Computed properties of Ta3Nb2VN3 (Cm)

Ta3Nb2VN3 was modelled from TaNbN (Cm; itself made from Ta2N by substitution) by replacing 33.3% of the Nb by V in an ordered pattern.

Method
r2SCAN: meta-GGA DFT (VASP), gave the structure
MACE-MPA-0: machine-learned potential, relaxed for itself

Computing times, on virtual CPUs of a shared Intel Xeon server
Method | k-points | One run
r2SCAN (VASP) | 7×7×6 | 3.8 min on 4 CPUs
MS2 (VASP) | 7×7×6 | 7.9 min on 2 CPUs
MACE-MPA-0 | n/a | under 1 s on 1 CPU
One run is the wall time to compute the 9-atom cell from scratch, at fixed geometry with those k-points, plus any analysis of its bands, orbitals and charges, which differs between methods.

The density of states is a broadened average over interpolated bands, and can be 20% or more from the value at the Fermi level itself.

Structure
The crystal is monoclinic (Cm). Its primitive cell in POSCAR format:
Ta3Nb2VN3
1.0
2.6112 -4.5482 0.0309
2.6112 4.5482 0.0309
0.0585 0 4.8987
N V Nb Ta
3 1 2 3
Direct
0.3399 0.6679 0.4914
0.6679 0.3399 0.4914
0.9953 0.9953 0.0103
0.6687 0.6687 0.2498
0.9925 0.6629 0.7565
0.6629 0.9925 0.7565
0.0018 0.3361 0.2474
0.3361 0.0018 0.2474
0.3348 0.3348 0.7493

Stability
At 0 K, MACE-MPA-0 finds no imaginary vibration in a supercell of 72 atoms. Its r2SCAN energy of mixing from TaNbN and TaVN in the Cm structure is +9 meV/atom.

Properties
Property | Method and value
Formation energy (eV/atom) | r2SCAN gives −1.042, MACE-MPA-0 gives −0.875
Volume per atom (Å³) | r2SCAN gives 12.93, MACE-MPA-0 gives 13.20
Bulk modulus (GPa) | MACE-MPA-0 gives 274
Density of states within 0.4 eV of E_F (states/eV per atom) | r2SCAN gives 0.43

It has no band gap in r2SCAN, and the states at the Fermi level are mainly V d, Ta d and Nb d.